Relaxed structures: LaAgOS

Shear strain was applied to LaAgOS between [1-100] and [0001]. The strain is the decrease of the right angle between them, in hundredths of a radian. Only the atoms relaxed in the strained cells.

LaAgOS (P3m1), +2.25% shear strain between [1-100] and [0001], relaxed in PBE (Quantum ESPRESSO):
{"group": "Cm", "cell": {"a": 7.278, "b": 4.201, "c": 5.869, "beta": 91.29}, "sites": [["Ag", "2a", 0.4998, 0.5, 0.442], ["La", "2a", 0.3336, 0, 0.9396], ["O", "2a", 0.0002, 0, 0.9396], ["S", "2a", 0.3331, 0, 0.4394]]}

LaAgOS (P3m1), +4.5% shear strain between [1-100] and [0001], relaxed in PBE (Quantum ESPRESSO):
{"group": "Cm", "cell": {"a": 7.279, "b": 4.201, "c": 5.87, "beta": 92.58}, "sites": [["Ag", "2a", 0.4997, 0.5, 0.4418], ["La", "2a", 0.3338, 0, 0.9397], ["O", "2a", 0.0001, 0, 0.9397], ["S", "2a", 0.333, 0, 0.4395]]}

LaAgOS (P3m1), +6.75% shear strain between [1-100] and [0001], relaxed in PBE (Quantum ESPRESSO):
{"group": "Cm", "cell": {"a": 7.281, "b": 4.201, "c": 5.872, "beta": 93.87}, "sites": [["Ag", "2a", 0.4998, 0.5, 0.4411], ["La", "2a", 0.3339, 0, 0.9399], ["O", "2a", 0.4999, 0.5, 0.9399], ["S", "2a", 0.3331, 0, 0.4398]]}
